Crystal record: MnRuP2 (P21/m)

The starting structure is that of RuP (Pnma), with 1/2 of the Ru replaced by Mn in one ordered arrangement.

We optimised the atoms and lattice with plane-wave PBEsol in VASP, keeping the symmetry. For comparison we relaxed it with the machine-learned potential PET-OMat-S.

Computing times, on virtual CPUs of a shared server
Method | k-points | One run
PBEsol (VASP) | 7×13×6 | 2.6 min on 2 CPUs
PET-OMat-S | n/a | under 1 s on 1 CPU
One run is the wall time to compute the 8-atom cell from scratch, at fixed geometry with those k-points, plus any analysis of its bands, orbitals and charges, which differs between methods.

The density of states is a broadened average over interpolated bands, and can be 20% or more from the value at the Fermi level itself. The properties listed below are for a state with no moment on Mn. The formation energy's elemental references include antiferromagnetic fcc Mn and orthorhombic P.

The crystal is monoclinic (P21/m). Its primitive cell in POSCAR format:
MnRuP2
1.0
5.43 0 0.0345
0 2.947 0
0.0384 0 6.0164
P Mn Ru
4 2 2
Direct
0.674 0.25 0.0603
0.326 0.75 0.9397
0.2092 0.25 0.4419
0.7908 0.75 0.5581
0.5032 0.25 0.7008
0.4968 0.75 0.2992
0.0019 0.25 0.7937
0.9981 0.75 0.2063

Formation energy (eV/atom): PBEsol gives −0.700, PET-OMat-S gives −0.608
Volume per atom (Å³): PBEsol gives 12.03, PET-OMat-S gives 12.48
Bulk modulus (GPa): PET-OMat-S gives 193
Density of states at E_F (states/eV per atom): PBEsol gives 0.57
Highest phonon at Γ (cm⁻¹): PBEsol gives 456, PET-OMat-S gives 426

It has no band gap in PBEsol, and the states at the Fermi level are mainly Mn d and Ru d.

At 0 K, PBEsol finds no imaginary vibration at the zone centre.